Relaxed structures: CdTe

Biaxial strain was applied to CdTe in the (110) plane. Positive strain is tensile. The atoms and the rest of the lattice relaxed, so that the only stress is the imposed one.

CdTe (Fm-3m), unstable to distortion according to a learned potential, relaxed in AM05 (Quantum ESPRESSO):
{"group": "Fm-3m", "cell": {"a": 6.022}, "sites": [["Cd", "4a", 0, 0, 0], ["Te", "4b", 0, 0, 0.5]]}

CdTe (Fm-3m), unstable to distortion according to a learned potential, relaxed in MS-B86bl (VASP):
{"group": "Fm-3m", "cell": {"a": 6.074}, "sites": [["Cd", "4a", 0, 0, 0], ["Te", "4b", 0, 0, 0.5]]}

CdTe (Fm-3m), unstable to distortion according to a learned potential, relaxed in SCAN (VASP):
{"group": "Fm-3m", "cell": {"a": 6.063}, "sites": [["Cd", "4a", 0, 0, 0], ["Te", "4b", 0, 0, 0.5]]}

CdTe (Fm-3m), -1.5% biaxial strain in the (110) plane, relaxed in r2SCAN (VASP):
{"group": "Immm", "cell": {"a": 4.238, "b": 4.364, "c": 5.993}, "sites": [["Cd", "2a", 0, 0, 0], ["Te", "2c", 0, 0, 0.5]]}

CdTe (Fm-3m), -1.5% biaxial strain in the (110) plane, relaxed in PBEsol (VASP):
{"group": "Immm", "cell": {"a": 4.182, "b": 4.312, "c": 5.915}, "sites": [["Cd", "2a", 0, 0, 0], ["Te", "2c", 0, 0, 0.5]]}

CdTe (Fm-3m), -1.5% biaxial strain in the (110) plane, relaxed in AM05 (Quantum ESPRESSO):
{"group": "Immm", "cell": {"a": 4.194, "b": 4.324, "c": 5.932}, "sites": [["Cd", "2a", 0, 0, 0], ["Te", "2c", 0, 0, 0.5]]}

CdTe (Fm-3m), -1.5% biaxial strain in the (110) plane, relaxed in MS-B86bl (VASP):
{"group": "Immm", "cell": {"a": 4.23, "b": 4.359, "c": 5.983}, "sites": [["Cd", "2a", 0, 0, 0], ["Te", "2c", 0, 0, 0.5]]}

CdTe (Fm-3m), -1.5% biaxial strain in the (110) plane, relaxed in SCAN (VASP):
{"group": "Immm", "cell": {"a": 4.223, "b": 4.353, "c": 5.972}, "sites": [["Cd", "2a", 0, 0, 0], ["Te", "2c", 0, 0, 0.5]]}

CdTe (Fm-3m), -1.5% biaxial strain in the (110) plane, relaxed in HSE06 (VASP):
{"group": "Immm", "cell": {"a": 4.23, "b": 4.355, "c": 5.983}, "sites": [["Cd", "2a", 0, 0, 0], ["Te", "2c", 0, 0, 0.5]]}

CdTe (Fm-3m), -0.75% biaxial strain in the (110) plane, relaxed in r2SCAN (VASP):
{"group": "Immm", "cell": {"a": 4.27, "b": 4.333, "c": 6.039}, "sites": [["Cd", "2a", 0, 0, 0], ["Te", "2c", 0, 0, 0.5]]}

CdTe (Fm-3m), -0.75% biaxial strain in the (110) plane, relaxed in PBEsol (VASP):
{"group": "Immm", "cell": {"a": 4.214, "b": 4.279, "c": 5.96}, "sites": [["Cd", "2a", 0, 0, 0], ["Te", "2c", 0, 0, 0.5]]}

CdTe (Fm-3m), -0.75% biaxial strain in the (110) plane, relaxed in AM05 (Quantum ESPRESSO):
{"group": "Immm", "cell": {"a": 4.226, "b": 4.29, "c": 5.977}, "sites": [["Cd", "2a", 0, 0, 0], ["Te", "2c", 0, 0, 0.5]]}

CdTe (Fm-3m), -0.75% biaxial strain in the (110) plane, relaxed in MS-B86bl (VASP):
{"group": "Immm", "cell": {"a": 4.262, "b": 4.327, "c": 6.028}, "sites": [["Cd", "2a", 0, 0, 0], ["Te", "2c", 0, 0, 0.5]]}

CdTe (Fm-3m), -0.75% biaxial strain in the (110) plane, relaxed in SCAN (VASP):
{"group": "Immm", "cell": {"a": 4.255, "b": 4.32, "c": 6.017}, "sites": [["Cd", "2a", 0, 0, 0], ["Te", "2c", 0, 0, 0.5]]}

CdTe (Fm-3m), -0.75% biaxial strain in the (110) plane, relaxed in HSE06 (VASP):
{"group": "Immm", "cell": {"a": 4.263, "b": 4.325, "c": 6.028}, "sites": [["Cd", "2a", 0, 0, 0], ["Te", "2c", 0, 0, 0.5]]}

CdTe (Fm-3m), +0.75% biaxial strain in the (110) plane, relaxed in r2SCAN (VASP):
{"group": "Immm", "cell": {"a": 4.272, "b": 4.335, "c": 6.13}, "sites": [["Cd", "2a", 0, 0, 0], ["Te", "2c", 0, 0, 0.5]]}

CdTe (Fm-3m), +0.75% biaxial strain in the (110) plane, relaxed in PBEsol (VASP):
{"group": "Immm", "cell": {"a": 4.213, "b": 4.278, "c": 6.05}, "sites": [["Cd", "2a", 0, 0, 0], ["Te", "2c", 0, 0, 0.5]]}

CdTe (Fm-3m), +0.75% biaxial strain in the (110) plane, relaxed in AM05 (Quantum ESPRESSO):
{"group": "Immm", "cell": {"a": 4.226, "b": 4.29, "c": 6.067}, "sites": [["Cd", "2a", 0, 0, 0], ["Te", "2c", 0, 0, 0.5]]}

CdTe (Fm-3m), +0.75% biaxial strain in the (110) plane, relaxed in MS-B86bl (VASP):
{"group": "Immm", "cell": {"a": 4.263, "b": 4.327, "c": 6.119}, "sites": [["Cd", "2a", 0, 0, 0], ["Te", "2c", 0, 0, 0.5]]}

CdTe (Fm-3m), +0.75% biaxial strain in the (110) plane, relaxed in SCAN (VASP):
{"group": "Immm", "cell": {"a": 4.257, "b": 4.319, "c": 6.108}, "sites": [["Cd", "2a", 0, 0, 0], ["Te", "2c", 0, 0, 0.5]]}

CdTe (Fm-3m), +0.75% biaxial strain in the (110) plane, relaxed in HSE06 (VASP):
{"group": "Immm", "cell": {"a": 4.264, "b": 4.327, "c": 6.119}, "sites": [["Cd", "2a", 0, 0, 0], ["Te", "2c", 0, 0, 0.5]]}

CdTe (Fm-3m), +1.5% biaxial strain in the (110) plane, relaxed in r2SCAN (VASP):
{"group": "Immm", "cell": {"a": 4.242, "b": 4.367, "c": 6.176}, "sites": [["Cd", "2a", 0, 0, 0], ["Te", "2c", 0, 0, 0.5]]}

CdTe (Fm-3m), +1.5% biaxial strain in the (110) plane, relaxed in PBEsol (VASP):
{"group": "Immm", "cell": {"a": 4.181, "b": 4.31, "c": 6.095}, "sites": [["Cd", "2a", 0, 0, 0], ["Te", "2c", 0, 0, 0.5]]}

CdTe (Fm-3m), +1.5% biaxial strain in the (110) plane, relaxed in AM05 (Quantum ESPRESSO):
{"group": "Immm", "cell": {"a": 4.194, "b": 4.322, "c": 6.113}, "sites": [["Cd", "2a", 0, 0, 0], ["Te", "2c", 0, 0, 0.5]]}

CdTe (Fm-3m), +1.5% biaxial strain in the (110) plane, relaxed in MS-B86bl (VASP):
{"group": "Immm", "cell": {"a": 4.231, "b": 4.359, "c": 6.165}, "sites": [["Cd", "2a", 0, 0, 0], ["Te", "2c", 0, 0, 0.5]]}

CdTe (Fm-3m), +1.5% biaxial strain in the (110) plane, relaxed in SCAN (VASP):
{"group": "Immm", "cell": {"a": 4.228, "b": 4.351, "c": 6.154}, "sites": [["Cd", "2a", 0, 0, 0], ["Te", "2c", 0, 0, 0.5]]}

CdTe (Fm-3m), +1.5% biaxial strain in the (110) plane, relaxed in HSE06 (VASP):
{"group": "Immm", "cell": {"a": 4.237, "b": 4.359, "c": 6.165}, "sites": [["Cd", "2a", 0, 0, 0], ["Te", "2c", 0, 0, 0.5]]}

CdTe (Fm-3m), +1.5% biaxial strain in the (110) plane, other dimensions held, relaxed in r2SCAN (VASP):
{"group": "Immm", "cell": {"a": 4.303, "b": 4.367, "c": 6.176}, "sites": [["Cd", "2a", 0, 0, 0], ["Te", "2c", 0, 0, 0.5]]}

CdTe (Fm-3m), +1.5% biaxial strain in the (110) plane, other dimensions held, relaxed in PBEsol (VASP):
{"group": "Immm", "cell": {"a": 4.246, "b": 4.31, "c": 6.095}, "sites": [["Cd", "2a", 0, 0, 0], ["Te", "2c", 0, 0, 0.5]]}

CdTe (Fm-3m), +1.5% biaxial strain in the (110) plane, other dimensions held, relaxed in AM05 (Quantum ESPRESSO):
{"group": "Immm", "cell": {"a": 4.258, "b": 4.322, "c": 6.113}, "sites": [["Cd", "2a", 0, 0, 0], ["Te", "2c", 0, 0, 0.5]]}

CdTe (Fm-3m), +1.5% biaxial strain in the (110) plane, other dimensions held, relaxed in MS-B86bl (VASP):
{"group": "Immm", "cell": {"a": 4.295, "b": 4.359, "c": 6.165}, "sites": [["Cd", "2a", 0, 0, 0], ["Te", "2c", 0, 0, 0.5]]}

CdTe (Fm-3m), +1.5% biaxial strain in the (110) plane, other dimensions held, relaxed in SCAN (VASP):
{"group": "Immm", "cell": {"a": 4.287, "b": 4.351, "c": 6.154}, "sites": [["Cd", "2a", 0, 0, 0], ["Te", "2c", 0, 0, 0.5]]}

CdTe (Fm-3m), +1.5% biaxial strain in the (110) plane, other dimensions held, relaxed in HSE06 (VASP):
{"group": "Immm", "cell": {"a": 4.295, "b": 4.359, "c": 6.165}, "sites": [["Cd", "2a", 0, 0, 0], ["Te", "2c", 0, 0, 0.5]]}
